Cubic La3LuN4 from first principles

La3LuN4 was built from LuN (Fm-3m) by replacing 75% of the Lu by La in an ordered pattern.

The geometry is from LDA (VASP, 520 eV cutoff) under symmetry constraints. Values from the machine-learned potential PET-OMat-S+D3(BJ) follow a separate relaxation.

Computing times, on virtual CPUs of a shared server
Method | k-points | One run
LDA (VASP) | 6×6×6 | 2.2 min on 1 CPU
PET-OMat-S+D3(BJ) | n/a | under 1 s on 1 CPU
One run is the wall time to compute the 8-atom cell from scratch, at fixed geometry with those k-points, plus any analysis of its bands, orbitals and charges, which differs between methods.

A machine-learned potential finds that this structure, once disturbed, distorts and gains at least 40 meV per atom.

data_La3LuN4
_symmetry_space_group_name_H-M 'Pm-3m'
_symmetry_Int_Tables_number 221
_cell_length_a 5.101
_cell_length_b 5.101
_cell_length_c 5.101
_cell_angle_alpha 90
_cell_angle_beta 90
_cell_angle_gamma 90
loop_
_atom_site_label
_atom_site_fract_x
_atom_site_fract_y
_atom_site_fract_z
N1 0 0.5 0.5
N2 0 0 0
La1 0 0 0.5
Lu1 0.5 0.5 0.5

La has 6 N at 2.55 Å; Lu has 6 N at 2.55 Å.

Method | Formation energy (eV/atom) | Volume per atom (Å³) | Bulk modulus (GPa)
LDA | −1.623 | 16.59 | 151
PET-OMat-S+D3(BJ) | −1.521 | 17.09 | 135

It has no band gap in LDA.

At 0 K, LDA finds it unstable, with imaginary vibration at the zone centre (down to 324i cm⁻¹).